Relaxed structures: In2GaAs2Sb

Films of In2GaAs2Sb were cut with (010) or (100) faces. Each has the bulk's composition, and bare surfaces. Indices refer to the conventional cell of the ordered crystal (Imm2). The in-plane lattice was held at the bulk's, and all atoms relaxed.

The (100) surface of In2GaAs2Sb (Imm2), 8.8 Å film, relaxed in PBE (GPAW):
24
Lattice="13.0693 0 0 0 6.1964 0 0 0 19.5803" pbc="T T F"
Sb 6.535 2.945 6.127
As 2.047 3.129 6.271
As 11.022 3.129 6.271
In 4.25 4.404 7.018
In 8.819 4.404 7.018
Ga 0 4.26 7.063
Ga 6.535 1.59 8.463
In 2.227 1.784 8.589
In 10.842 1.784 8.589
As 4.422 0.222 8.732
As 8.647 0.222 8.732
Sb 0 0.012 8.856
Sb 6.535 3.111 10.725
As 2.112 3.32 10.849
As 10.957 3.32 10.849
In 4.308 4.882 10.991
In 8.762 4.882 10.991
Ga 0 4.689 11.117
Ga 6.535 1.162 12.518
In 2.285 1.306 12.563
In 10.785 1.306 12.563
As 4.488 0.031 13.309
As 8.582 0.031 13.309
Sb 0 6.043 13.453
